Relaxed structures: Zn3S2Se

In Zn3S2Se, one Zn atom in 12 (site 6 of 6) was replaced by Li or Cu. All runs used one cell of 24 atoms, in which the atoms and the lattice relaxed.

Zn3S2Se (Pm), relaxed in vdW-DF3-opt2 (Quantum ESPRESSO):
{"group": "Pm", "cell": {"a": 6.715, "b": 3.877, "c": 9.492, "beta": 90.05}, "sites": [["S", "1a", 0.6707, 0, 0.5888], ["S", "1a", 0.9983, 0, 0.2503], ["S", "1b", 0.1625, 0.5, 0.5792], ["S", "1b", 0.8368, 0.5, 0.9168], ["Se", "1a", 0.3301, 0, 0.9113], ["Se", "1b", 0.5009, 0.5, 0.2535], ["Zn", "1a", 0.332, 0, 0.6539], ["Zn", "1a", 0.6775, 0, 0.3433], ["Zn", "1a", 0.9905, 0, 0.0036], ["Zn", "1b", 0.1555, 0.5, 0.3331], ["Zn", "1b", 0.5102, 0.5, 0.9966], ["Zn", "1b", 0.8352, 0.5, 0.6696]]}

Li substituting for Zn (site 6 of 6) in Zn3S2Se (Pm), 1 in 12, relaxed in r2SCAN (our DFT code):
24
Lattice="0 -7.6584 0 -6.7553 -3.8292 -0.025 -0.0352 -3.8292 -9.5192" pbc="T T T"
Zn -3.493 -13.426 -9.523
Zn -3.493 -9.549 -9.523
S -5.677 -13.399 -8.734
Se -2.263 -11.488 -8.677
S -5.677 -9.576 -8.734
Se -2.261 -7.658 -8.68
Zn -5.691 -9.542 -6.354
Zn -5.691 -5.775 -6.354
Li -2.282 -7.658 -6.197
Zn -2.223 -3.829 -6.192
S -4.537 -11.488 -5.63
S -4.572 -7.658 -5.62
S -1.101 -9.585 -5.511
S -1.101 -5.732 -5.511
Zn -4.606 -11.488 -3.32
Zn -4.629 -7.658 -3.348
Zn -1.04 -5.73 -3.224
Zn -1.04 -1.928 -3.224
S -6.745 -11.488 -2.401
Se -3.381 -9.563 -2.431
S -6.74 -7.658 -2.379
Se -3.381 -5.754 -2.431
Zn -6.687 -3.829 -0.055
Zn -6.717 -7.658 -0.045

Li substituting for Zn (site 6 of 6) in Zn3S2Se (Pm), 1 in 12, relaxed in PBEsol (our DFT code):
24
Lattice="0 -7.6043 0 -6.7197 -3.8021 -0.027 -0.0381 -3.8021 -9.4591" pbc="T T T"
Zn -3.478 -13.335 -9.464
Zn -3.478 -9.478 -9.464
S -5.65 -13.305 -8.681
S -5.65 -9.508 -8.681
Se -2.255 -11.406 -8.62
Se -2.248 -7.604 -8.608
Zn -5.666 -9.475 -6.318
Zn -5.666 -5.733 -6.318
Zn -2.218 -3.802 -6.153
Li -2.277 -7.604 -6.145
S -4.517 -11.406 -5.6
S -4.549 -7.604 -5.592
S -1.1 -9.513 -5.482
S -1.1 -5.695 -5.482
Zn -4.583 -11.406 -3.302
Zn -4.607 -7.604 -3.33
Zn -1.032 -5.689 -3.206
Zn -1.032 -1.915 -3.206
S -6.709 -11.406 -2.387
Se -3.359 -9.495 -2.418
S -6.704 -7.604 -2.366
Se -3.359 -5.714 -2.418
Zn -6.653 -3.802 -0.057
Zn -6.682 -7.604 -0.048

Li substituting for Zn (site 6 of 6) in Zn3S2Se (Pm), 1 in 12, relaxed in vdW-DF3-opt2 (Quantum ESPRESSO):
24
Lattice="0 -7.6494 0 -6.757 -3.8247 -0.0267 -0.0377 -3.8247 -9.5193" pbc="T T T"
Zn -3.496 -13.417 -9.523
Zn -3.496 -9.531 -9.523
S -5.683 -13.384 -8.736
Se -2.267 -11.474 -8.674
S -5.683 -9.565 -8.736
Se -2.261 -7.649 -8.647
Zn -5.698 -9.528 -6.357
Zn -5.698 -5.77 -6.357
Li -2.287 -7.649 -6.181
Zn -2.224 -3.825 -6.188
S -4.541 -11.474 -5.639
S -4.56 -7.649 -5.633
S -1.111 -9.56 -5.519
S -1.111 -5.739 -5.519
Zn -4.632 -7.649 -3.356
Zn -4.608 -11.474 -3.328
Zn -1.038 -5.724 -3.229
Zn -1.038 -1.926 -3.229
S -6.746 -11.474 -2.402
Se -3.379 -9.552 -2.432
S -6.742 -7.649 -2.381
Se -3.379 -5.747 -2.432
Zn -6.69 -3.825 -0.058
Zn -6.724 -7.649 -0.048

Cu substituting for Zn (site 6 of 6) in Zn3S2Se (Pm), 1 in 12, relaxed in r2SCAN (our DFT code):
24
Lattice="0 -7.7097 0 -6.7059 -3.8549 -0.0148 -0.021 -3.8549 -9.4578" pbc="T T T"
Zn -3.442 -13.506 -9.428
Zn -3.442 -9.623 -9.428
S -5.633 -13.491 -8.679
S -5.633 -9.638 -8.679
Se -2.236 -11.565 -8.625
Se -2.241 -7.71 -8.573
Zn -5.621 -9.62 -6.324
Zn -5.621 -5.8 -6.324
Cu -2.235 -7.71 -6.158
Zn -2.221 -3.855 -6.178
S -4.506 -11.565 -5.582
S -4.475 -7.71 -5.594
S -1.118 -9.613 -5.502
S -1.118 -5.807 -5.502
Zn -4.55 -11.565 -3.264
Zn -4.546 -7.71 -3.278
Zn -1.046 -5.782 -3.185
Zn -1.046 -1.928 -3.185
S -6.701 -11.565 -2.389
Se -3.359 -9.638 -2.403
S -6.699 -7.71 -2.384
Se -3.359 -5.782 -2.403
Zn -6.644 -3.855 -0.052
Zn -6.663 -7.71 -0.037

Cu substituting for Zn (site 6 of 6) in Zn3S2Se (Pm), 1 in 12, relaxed in PBEsol (our DFT code):
24
Lattice="0 -7.6576 0 -6.6644 -3.8288 -0.0164 -0.0232 -3.8288 -9.3979" pbc="T T T"
Zn -3.425 -13.418 -9.368
Zn -3.425 -9.555 -9.368
S -5.603 -13.4 -8.623
Se -2.224 -11.486 -8.569
S -5.603 -9.573 -8.623
Se -2.227 -7.658 -8.506
Zn -5.59 -9.552 -6.281
Zn -5.59 -5.764 -6.281
Cu -2.222 -7.658 -6.115
Zn -2.206 -3.829 -6.133
S -4.479 -11.486 -5.553
S -4.438 -7.658 -5.566
S -1.118 -9.539 -5.472
S -1.118 -5.776 -5.472
Zn -4.521 -7.658 -3.264
Zn -4.525 -11.486 -3.249
Zn -1.037 -5.742 -3.169
Zn -1.037 -1.915 -3.169
S -6.66 -11.486 -2.376
Se -3.336 -9.573 -2.389
S -6.658 -7.658 -2.371
Se -3.336 -5.743 -2.389
Zn -6.601 -3.829 -0.055
Zn -6.622 -7.658 -0.04

Cu substituting for Zn (site 6 of 6) in Zn3S2Se (Pm), 1 in 12, relaxed in vdW-DF3-opt2 (Quantum ESPRESSO):
24
Lattice="0 -7.7068 0 -6.7077 -3.8534 -0.0174 -0.0246 -3.8534 -9.458" pbc="T T T"
Zn -3.448 -13.504 -9.43
Zn -3.448 -9.616 -9.43
S -5.64 -13.486 -8.68
S -5.64 -9.634 -8.68
Se -2.24 -11.56 -8.623
Se -2.244 -7.707 -8.561
Zn -5.627 -9.613 -6.324
Zn -5.627 -5.801 -6.324
Cu -2.237 -7.707 -6.15
Zn -2.22 -3.853 -6.172
S -4.509 -11.56 -5.591
S -4.471 -7.707 -5.603
S -1.123 -9.603 -5.504
S -1.123 -5.81 -5.504
Zn -4.554 -11.56 -3.273
Zn -4.551 -7.707 -3.287
Zn -1.045 -5.778 -3.187
Zn -1.045 -1.928 -3.187
S -6.703 -11.56 -2.392
Se -3.359 -9.634 -2.406
S -6.7 -7.707 -2.386
Se -3.359 -5.78 -2.406
Zn -6.645 -3.853 -0.056
Zn -6.667 -7.707 -0.041
